Crystal record: HfTeHBr (R3m)

This crystal was built from ZrTeHI (R3m) by replacing I by Br, then replacing Zr by Hf.

Structure relaxed by r2SCAN+D3(BJ) in our DFT code. Also run on that structure: the hybrid DD-RSH-CAM+SOC (our DFT code). Relaxed separately: the hybrid HSE06+D3(BJ) (our DFT code) and rVV10 (our DFT code).

Computing times, on virtual CPUs of a shared Intel Xeon server
Method | k-points | One run
r2SCAN+D3(BJ) (our DFT code) | 12×12×12 | 2.9 min on 2 CPUs
r2SCAN+D3(BJ) (VASP) | 12×12×12 | not given
rVV10 (our DFT code) | 12×12×12 | 2.2 min on 1 CPU
r2SCAN+D3(BJ)-ATM+SOC (our DFT code) | 12×12×12 | 3.3 min on 4 CPUs
DD-RSH-CAM+SOC (our DFT code) | 7×7×7 | 7.9 min on 8 CPUs
HSE06+D3(BJ) (our DFT code) | 11×11×11 | 2.7 min on 8 CPUs
RPA@r2SCAN (VASP) | n/a | not given
One run is the wall time to compute the 4-atom cell from scratch, at fixed geometry with those k-points, plus any analysis of its bands, orbitals and charges, which differs between methods. One run of DD-RSH-CAM+SOC (our DFT code) leaves out the run for its permittivity. The RPA's time for a cell covers about twenty starts of its program, on the primitive cell and several k-meshes, which count as one run.

The formation energy's elemental references include the Br2 molecule. HSE06+D3(BJ) (our DFT code): In tests on layered crystals, this functional made a layer's own lattice about 1% too small, and put the layers about 3% too close. DD-RSH-CAM is a range-separated dielectric-dependent hybrid on PBE, with full exact exchange at short range and a share 1/ε∞ at long range. Its range is here the published mean, and isn't fitted. By the cell's electronic permittivity in r2SCAN, 1/ε∞ is 12.3%.

The crystal is trigonal, R3m (No. 160, hexagonal axes), with a = 3.648 Å, c = 21.640 Å. Its sites are H 3a (0, 0, 0.6628); Hf 3a (0, 0, 0.9977); Te 3a (0, 0, 0.4207); Br 3a (0, 0, 0.2444).

Property | r2SCAN+D3(BJ) | HSE06+D3(BJ) | rVV10 | DD-RSH-CAM+SOC
Band gap (eV) | 1.79 | 2.06 | 1.44 | 2.01
Formation energy (eV/atom) | −1.118 | −1.141 | −0.962 | n/a
Volume per atom (Å³) | 20.78 | 19.51 | 21.34 | n/a
Harmonic-mean electron mass (m_e) | 0.536 | 0.449 | 0.507 | n/a
Harmonic-mean hole mass (m_e) | 0.69 | 0.59 | 0.73 | n/a
Highest TO phonon at Γ (cm⁻¹) | 1073 | 1171 | 1015 | n/a

In r2SCAN+D3(BJ) the gap is indirect; the valence edge is mainly Te p and Hf d; the conduction edge is mainly Hf d.

At 0 K, r2SCAN+D3(BJ) finds no imaginary vibration at the zone centre. The RPA's numerical error is about 5 meV per atom in a crystal with a clear gap and 15 in one without, or at times three times that, so it doesn't resolve smaller differences. In RPA@r2SCAN (VASP), at the r2SCAN+D3(BJ) geometry, this crystal's formation energy from the elements is −1.022 eV/atom.